Sb4S3Se3 (P2/m)

Sb4S3Se3 was derived from In4S3Se3 (P-1; itself made from In2Se3 by substitution) by replacing In by Al, then replacing Al by Sb.

GPAW relaxed the cell in PBE+D3(BJ), with GPAW's PBE PAW data sets, plane waves to 550 eV, Gaussian smearing of 0.1 eV, D3(BJ) dispersion. That geometry also served for the hybrid B3LYP (VASP) and r2SCAN (VASP). A copy was also relaxed with the machine-learned potential PET-OMAD-S+D3(BJ).

Computing times, on virtual CPUs of a shared server
Method | k-points | One run
PBE+D3(BJ) (GPAW) | 10×6×4 | 5.3 min on 8 CPUs
r2SCAN (VASP) | 10×6×4 | not given
B3LYP (VASP) | 5×3×2 | not given
PET-OMAD-S+D3(BJ) | n/a | under 1 s on 1 CPU
One run is the wall time to compute the 10-atom cell from scratch, at fixed geometry with those k-points, plus any analysis of its bands, orbitals and charges, which differs between methods.

The formation energy's elemental references include the S8 molecule.

The crystal is monoclinic (P2/m). Its primitive cell in POSCAR format:
Sb4S3Se3
1.0
0 3.9401 0
-6.8195 0 -0.0254
-0.0653 0 9.488
S Se Sb
3 3 4
Direct
0 0.6663 0.6548
0.5 0.5 0
0 0.3337 0.3452
0 0 0
0.5 0.8289 0.3572
0.5 0.1711 0.6428
0 0.6587 0.1907
0.5 0.8279 0.8046
0.5 0.1721 0.1954
0 0.3413 0.8093

Sb has 3 S at 2.65 to 2.90 and 3 Se at 2.78 to 2.95 Å.

At 0 K, PET-OMAD-S+D3(BJ) finds no imaginary vibration in a supercell of 80 atoms.

Property | Method and value
Band gap (eV) | PBE+D3(BJ) gives 0.08, B3LYP gives 0.91, r2SCAN gives 0.25
Formation energy (eV/atom) | PBE+D3(BJ) gives −0.299, PET-OMAD-S+D3(BJ) gives −0.296
Volume per atom (Å³) | PBE+D3(BJ) gives 25.49, PET-OMAD-S+D3(BJ) gives 24.01
Bulk modulus (GPa) | PET-OMAD-S+D3(BJ) gives 45

The PBE+D3(BJ) gap is so narrow that the bands may be crossed or inverted.